Relaxed structures: TaWMo3

Films of TaWMo3 with (010) faces were cut to different thicknesses. Each has the bulk's composition, and bare surfaces. Indices refer to the conventional cell of the ordered crystal (Cm). The in-plane lattice was held at the bulk's, and all atoms relaxed.

The (010) surface of TaWMo3 (Cm), 4.5 Å film, relaxed in PBEsol:
10
Lattice="12.9021 -0.0003 0 -0.2046 2.7388 0 0 0 15.2359" pbc="T T F"
Ta 6.332 1.38 6.43
Mo 3.786 0.282 6.589
Mo 8.904 2.461 6.588
Mo 11.583 0.826 6.696
W 1.138 1.896 6.695
W 7.692 0.526 8.541
Mo 5.03 2.196 8.54
Mo 2.555 1.092 8.648
Mo 10.135 1.651 8.647
Ta 12.886 0.011 8.806

The (010) surface of TaWMo3 (Cm), 6.7 Å film, relaxed in PBEsol:
15
Lattice="12.9021 -0.0003 0 -0.2046 2.7388 0 0 0 17.4719" pbc="T T F"
Ta 6.33 1.382 6.511
Mo 3.826 0.254 6.585
Mo 11.539 0.807 6.579
W 1.186 1.91 6.577
Mo 8.865 2.492 6.606
Ta 12.895 0.004 8.736
W 7.719 0.534 8.736
Mo 2.496 1.103 8.736
Mo 10.196 1.642 8.736
Mo 4.987 2.198 8.736
Mo 3.826 0.254 10.887
Mo 11.539 0.807 10.892
W 1.186 1.91 10.895
Mo 8.865 2.492 10.866
Ta 6.33 1.382 10.961

The (010) surface of TaWMo3 (Cm), 8.9 Å film, relaxed in PBEsol:
20
Lattice="12.9021 -0.0003 0 -0.2046 2.7388 0 0 0 19.7078" pbc="T T F"
Ta 6.335 1.381 6.499
Mo 3.808 0.254 6.578
Mo 11.555 0.812 6.61
W 1.168 1.908 6.617
Mo 8.882 2.489 6.593
W 7.724 0.536 8.697
Mo 10.193 1.638 8.747
Mo 4.979 2.198 8.697
Ta 12.895 0.006 8.776
Mo 2.504 1.101 8.753
Ta 6.341 1.376 10.931
Mo 3.844 0.268 10.961
Mo 11.532 0.828 11.011
W 1.17 1.905 11.01
Mo 8.853 2.47 10.955
W 7.721 0.539 13.09
Mo 2.534 1.12 13.115
Mo 10.157 1.623 13.129
Mo 5.001 2.181 13.098
Ta 12.888 0.012 13.209
